Relaxed structures: RbBi2Br7

Films of RbBi2Br7 were cut with (010), (100) or (110) faces. Each has the bulk's composition, and bare surfaces. The in-plane lattice was held at the bulk's, and all atoms relaxed.

RbBi2Br7 (P-1), relaxed in PBEsol:
{"group": "P-1", "cell": {"a": 7.554, "b": 9.568, "c": 10.454, "alpha": 75.89, "beta": 83.42, "gamma": 77.6}, "sites": [["Bi", "2i", 0.1908, 0.2988, 0.5647], ["Bi", "2i", 0.3716, 0.6403, 0.1229], ["Br", "2i", 0.0002, 0.7738, 0.1683], ["Br", "2i", 0.1227, 0.6251, 0.5727], ["Br", "2i", 0.2226, 0.0176, 0.5533], ["Br", "2i", 0.2563, 0.4782, 0.9533], ["Br", "2i", 0.3733, 0.8771, 0.9241], ["Br", "2i", 0.3974, 0.3454, 0.3261], ["Br", "2i", 0.4652, 0.7906, 0.2989], ["Rb", "2i", 0.1358, 0.1229, 0.203]]}

The (010) surface of RbBi2Br7 (P-1), 9.1 Å film, relaxed in PBEsol:
20
Lattice="7.5544 0.0017 0 -1.2008 10.385 0 0 0 21.7806" pbc="T T F"
Br 5.269 5.416 6.585
Br 2.695 1.166 7.427
Br 2.436 7.804 8.034
Rb 6.01 2.347 8.178
Br 6.152 9.154 8.361
Bi 4.889 6.492 9.007
Bi 1.117 9.835 9.451
Br 3.427 4.222 9.697
Br -0.292 5.241 9.821
Br 4.666 0.547 10.847
Br 0.837 1.562 10.933
Br 4.594 7.252 11.96
Br 0.876 8.272 12.084
Bi 3.186 2.659 12.329
Bi -0.587 6.002 12.774
Br 5.704 3.341 13.419
Rb 5.847 10.148 13.603
Br 1.867 4.689 13.747
Br 2.808 0.943 14.354
Br 6.587 7.079 15.196

The (100) surface of RbBi2Br7 (P-1), 14.7 Å film, relaxed in PBEsol:
40
Lattice="10.4541 -0.0013 0 -2.3305 9.2809 0 0 0 27.2132" pbc="T T F"
Br 6.419 6.934 6.563
Br 6.736 2.454 6.904
Br -0.189 7.006 7.185
Bi 8.356 5.176 7.402
Br 3.132 8.389 8.107
Br -0.117 3.335 8.314
Bi 4.648 1.613 8.473
Rb 8.956 0.139 8.904
Br 3.993 4.588 8.908
Br 2.223 0.565 9.9
Br 7.906 5.909 10.001
Rb 1.119 6.142 10.359
Br 6.072 1.826 10.724
Bi 5.348 4.871 11.329
Br 4.544 7.385 11.519
Br -0.673 2.987 11.872
Bi 1.628 1.318 12.62
Br 3.127 4.07 12.729
Br 8.193 8.459 12.696
Br 1.577 9.073 13.346
Br 6.825 5.13 13.867
Br 7.606 0.853 14.485
Br 0.21 5.745 14.517
Bi 9.105 3.605 14.593
Br 0.952 1.937 15.341
Br 3.859 6.818 15.695
Bi 5.385 0.051 15.884
Br 4.661 3.097 16.489
Rb 7.284 8.061 16.854
Br 0.496 8.295 17.212
Br 8.51 4.358 17.313
Br 6.74 0.335 18.305
Rb 1.777 4.784 18.309
Bi 6.086 3.309 18.74
Br 0.396 1.589 18.9
Br 5.271 5.814 19.106
Bi 0.047 9.028 19.811
Br 8.592 7.197 20.028
Br 3.997 2.469 20.31
Br 1.984 7.269 20.65

The (110) surface of RbBi2Br7 (P-1), 12.7 Å film, relaxed in PBEsol:
40
Lattice="10.4541 -0.0029 0 -1.4627 10.7461 0 0 0 25.5642" pbc="T T F"
Bi 7.514 6.581 6.074
Br 8.9 8.641 6.812
Br 5.291 7.374 7.258
Br 4.49 3.177 7.622
Br 8.398 4.826 7.721
Br 0.983 1.113 7.788
Br 3.101 10.087 7.808
Br 1.569 6.026 8.331
Rb 6.476 10.634 8.88
Bi 3.277 1.212 9.226
Bi 3.876 5.441 9.536
Br 6.591 4.981 11.043
Br 5.676 0.99 11.129
Br 9.53 2.12 11.071
Br 0.721 9.992 11.148
Br 2.667 3.675 11.173
Br 3.61 7.567 11.188
Br 7.52 8.757 11.47
Rb 0.126 6.514 11.62
Bi 7.226 2.83 12.712
Bi -1.435 10.688 12.852
Rb 5.666 7.004 13.944
Br 8.726 4.758 14.094
Br 1.579 1.782 14.435
Br 5.071 3.525 14.416
Br 2.181 5.951 14.377
Br 3.125 9.842 14.392
Br 8.179 0.648 14.493
Br -0.799 8.536 14.521
Bi 1.915 8.076 16.028
Bi 3.977 1.56 16.339
Rb 9.77 2.881 16.685
Br 4.223 7.491 17.234
Br 6.271 1.659 17.776
Br 2.69 3.43 17.756
Br 7.848 8.689 17.843
Br 1.302 10.34 17.942
Br 0.5 6.144 18.306
Br 7.346 4.873 18.752
Bi 8.731 6.934 19.49
